Relaxed structures: Zr3Pd2Zn

One point defect at a time was put into Zr3Pd2Zn: Zn vacancy; Pd vacancy (13-fold site); Pd vacancy (14-fold site). The perfect cell has 24 atoms. Its lattice was held, and the atoms relaxed.

Zr3Pd2Zn (P4mm), relaxed in r2SCAN+SOC:
{"group": "P4mm", "cell": {"a": 3.292, "c": 10.228}, "sites": [["Pd", "1a", 0, 0, 0.7047], ["Pd", "1b", 0.5, 0.5, 0.1767], ["Zn", "1b", 0.5, 0.5, 0.8346], ["Zr", "1a", 0, 0, 0.341], ["Zr", "1a", 0, 0, 0.999], ["Zr", "1b", 0.5, 0.5, 0.5432]]}

A neutral Zn vacancy in Zr3Pd2Zn (P4mm), 24-atom cell, relaxed in r2SCAN:
{"group": "I4mm", "cell": {"a": 6.578, "c": 20.502}, "sites": [["Pd", "2a", 0, 0, 0.165], ["Pd", "2a", 0, 0, 0.6743], ["Pd", "4b", 0, 0.5, 0.1588], ["Pd", "8c", 0.2477, 0.2477, 0.8959], ["Zn", "2a", 0, 0, 0.8313], ["Zn", "4b", 0, 0.5, 0.3336], ["Zr", "2a", 0, 0, 0.4698], ["Zr", "2a", 0, 0, 0.9787], ["Zr", "4b", 0, 0.5, 0.4778], ["Zr", "8c", 0.2462, 0.2462, 0.2521], ["Zr", "8c", 0.2468, 0.2468, 0.5793]]}

A neutral Zn vacancy in Zr3Pd2Zn (P4mm), 24-atom cell, relaxed in PBEsol:
{"group": "I4mm", "cell": {"a": 6.519, "c": 20.285}, "sites": [["Pd", "2a", 0, 0, 0.1643], ["Pd", "2a", 0, 0, 0.6697], ["Pd", "4b", 0, 0.5, 0.1593], ["Pd", "8c", 0.25, 0.25, 0.3963], ["Zn", "2a", 0, 0, 0.8322], ["Zn", "4b", 0, 0.5, 0.3337], ["Zr", "2a", 0, 0, 0.4717], ["Zr", "2a", 0, 0, 0.9787], ["Zr", "4b", 0, 0.5, 0.4782], ["Zr", "8c", 0.247, 0.247, 0.2516], ["Zr", "8c", 0.2477, 0.2477, 0.5795]]}

A neutral Zn vacancy in Zr3Pd2Zn (P4mm), 24-atom cell, relaxed in r2SCAN+SOC:
{"group": "I4mm", "cell": {"a": 6.584, "c": 20.456}, "sites": [["Pd", "2a", 0, 0, 0.1647], ["Pd", "2a", 0, 0, 0.6756], ["Pd", "4b", 0, 0.5, 0.159], ["Pd", "8c", 0.2471, 0.2471, 0.8958], ["Zn", "2a", 0, 0, 0.8308], ["Zn", "4b", 0, 0.5, 0.3335], ["Zr", "2a", 0, 0, 0.4694], ["Zr", "2a", 0, 0, 0.979], ["Zr", "4b", 0, 0.5, 0.4778], ["Zr", "8c", 0.2457, 0.2457, 0.252], ["Zr", "8c", 0.2463, 0.2463, 0.5794]]}

A neutral Pd vacancy (13-fold site) in Zr3Pd2Zn (P4mm), 24-atom cell, relaxed in r2SCAN:
{"group": "I4mm", "cell": {"a": 6.578, "c": 20.502}, "sites": [["Pd", "2a", 0, 0, 0.6434], ["Pd", "4b", 0, 0.5, 0.148], ["Pd", "8c", 0.2464, 0.2464, 0.4117], ["Zn", "8c", 0.2335, 0.2335, 0.084], ["Zr", "2a", 0, 0, 0.3305], ["Zr", "2a", 0, 0, 0.5041], ["Zr", "2a", 0, 0, 0.8273], ["Zr", "2a", 0, 0, 0.9948], ["Zr", "4b", 0, 0.5, 0.0031], ["Zr", "4b", 0, 0.5, 0.3289], ["Zr", "8c", 0.2482, 0.2482, 0.2275]]}

A neutral Pd vacancy (13-fold site) in Zr3Pd2Zn (P4mm), 24-atom cell, relaxed in PBEsol:
{"group": "I4mm", "cell": {"a": 6.519, "c": 20.285}, "sites": [["Pd", "2a", 0, 0, 0.6438], ["Pd", "4b", 0, 0.5, 0.1487], ["Pd", "8c", 0.2447, 0.2447, 0.4112], ["Zn", "8c", 0.2301, 0.2301, 0.0846], ["Zr", "2a", 0, 0, 0.3305], ["Zr", "2a", 0, 0, 0.5045], ["Zr", "2a", 0, 0, 0.8274], ["Zr", "2a", 0, 0, 0.9927], ["Zr", "4b", 0, 0.5, 0.0024], ["Zr", "4b", 0, 0.5, 0.3289], ["Zr", "8c", 0.2478, 0.2478, 0.2278]]}

A neutral Pd vacancy (13-fold site) in Zr3Pd2Zn (P4mm), 24-atom cell, relaxed in r2SCAN+SOC:
{"group": "I4mm", "cell": {"a": 6.584, "c": 20.456}, "sites": [["Pd", "2a", 0, 0, 0.6428], ["Pd", "4b", 0, 0.5, 0.148], ["Pd", "8c", 0.2437, 0.2437, 0.4123], ["Zn", "8c", 0.2317, 0.2317, 0.0838], ["Zr", "2a", 0, 0, 0.3301], ["Zr", "2a", 0, 0, 0.5043], ["Zr", "2a", 0, 0, 0.8277], ["Zr", "2a", 0, 0, 0.9938], ["Zr", "4b", 0, 0.5, 0.0029], ["Zr", "4b", 0, 0.5, 0.329], ["Zr", "8c", 0.2487, 0.2487, 0.2275]]}

A neutral Pd vacancy (14-fold site) in Zr3Pd2Zn (P4mm), 24-atom cell, relaxed in r2SCAN:
{"group": "I4mm", "cell": {"a": 6.578, "c": 20.502}, "sites": [["Pd", "2a", 0, 0, 0.1589], ["Pd", "4b", 0, 0.5, 0.1618], ["Pd", "8c", 0.2475, 0.2475, 0.8978], ["Zn", "2a", 0, 0, 0.3334], ["Zn", "2a", 0, 0, 0.8306], ["Zn", "4b", 0, 0.5, 0.3328], ["Zr", "2a", 0, 0, 0.4779], ["Zr", "2a", 0, 0, 0.9803], ["Zr", "4b", 0, 0.5, 0.4787], ["Zr", "8c", 0.2461, 0.2461, 0.5806], ["Zr", "8c", 0.2489, 0.2489, 0.2499]]}

A neutral Pd vacancy (14-fold site) in Zr3Pd2Zn (P4mm), 24-atom cell, relaxed in PBEsol:
{"group": "I4mm", "cell": {"a": 6.519, "c": 20.285}, "sites": [["Pd", "2a", 0, 0, 0.1581], ["Pd", "4b", 0, 0.5, 0.1606], ["Pd", "8c", 0.2474, 0.2474, 0.8983], ["Zn", "2a", 0, 0, 0.3332], ["Zn", "2a", 0, 0, 0.8311], ["Zn", "4b", 0, 0.5, 0.3329], ["Zr", "2a", 0, 0, 0.4779], ["Zr", "2a", 0, 0, 0.9813], ["Zr", "4b", 0, 0.5, 0.4794], ["Zr", "8c", 0.2452, 0.2452, 0.5809], ["Zr", "8c", 0.2496, 0.2496, 0.2492]]}

A neutral Pd vacancy (14-fold site) in Zr3Pd2Zn (P4mm), 24-atom cell, relaxed in r2SCAN+SOC:
{"group": "I4mm", "cell": {"a": 6.584, "c": 20.456}, "sites": [["Pd", "2a", 0, 0, 0.1589], ["Pd", "4b", 0, 0.5, 0.1622], ["Pd", "8c", 0.2474, 0.2474, 0.8978], ["Zn", "2a", 0, 0, 0.3332], ["Zn", "2a", 0, 0, 0.8305], ["Zn", "4b", 0, 0.5, 0.3326], ["Zr", "2a", 0, 0, 0.4779], ["Zr", "2a", 0, 0, 0.9803], ["Zr", "4b", 0, 0.5, 0.4787], ["Zr", "8c", 0.2459, 0.2459, 0.5807], ["Zr", "8c", 0.2491, 0.2491, 0.2498]]}
